Computed properties of SrMgSe2 (R-3m)

The starting structure is that of MgO (Fm-3m), with O replaced by Se and half of the Mg replaced by Sr in one ordered arrangement.

PBEsol: plane-wave DFT (VASP), gave the structure
HSE06@PBE: hybrid DFT (GPAW), at the PBEsol geometry
PET-MAD-S 1.6: machine-learned potential, relaxed for itself
r2SCAN+D3(BJ): meta-GGA DFT (GPAW), at the PBEsol geometry

Computing times, on virtual CPUs of a shared server
Method | k-points | One run
PBEsol (VASP) | 8×8×8 | not given
r2SCAN+D3(BJ) (GPAW) | 8×8×8 | 8.1 min on 2 CPUs
HSE06@PBE (GPAW) | 4×4×4 | 2.7 min on 2 CPUs
PET-MAD-S 1.6 | n/a | under 1 s on 1 CPU
One run is the wall time to compute the 4-atom cell from scratch, at fixed geometry with those k-points, plus any analysis of its bands, orbitals and charges, which differs between methods.

The crystal is trigonal (R-3m). Its primitive cell in POSCAR format:
SrMgSe2
1.0
-2.0624 -3.5721 0
4.1247 0 0
0 2.3814 6.7227
Mg Se Sr
1 2 1
Direct
0 0 0
0.4781 0.739 0.2171
0.5219 0.261 0.7829
0 0.5 0.5

Sr has 6 Se at 3.05 Å; Mg has 6 Se at 2.79 Å.

Property | Method and value
Band gap (eV) | PBEsol gives 2.15, HSE06@PBE gives 3.20, r2SCAN+D3(BJ) gives 2.75
Formation energy (eV/atom) | PBEsol gives −1.620, PET-MAD-S 1.6 gives −1.891
Volume per atom (Å³) | PBEsol gives 24.76, PET-MAD-S 1.6 gives 25.32
Bulk modulus (GPa) | PBEsol gives 54, PET-MAD-S 1.6 gives 55
Harmonic-mean electron mass (m_e) | PBEsol gives 0.399
Harmonic-mean hole mass (m_e) | PBEsol gives 0.34
Shear modulus (GPa) | PBEsol gives 30, PET-MAD-S 1.6 gives 32
Highest TO phonon at Γ (cm⁻¹) | PBEsol gives 253, PET-MAD-S 1.6 gives 267

In PBEsol the gap is indirect; the valence edge is mainly Se p; the conduction edge is mainly Sr d.

At 0 K, PBEsol finds no imaginary vibration at the zone centre.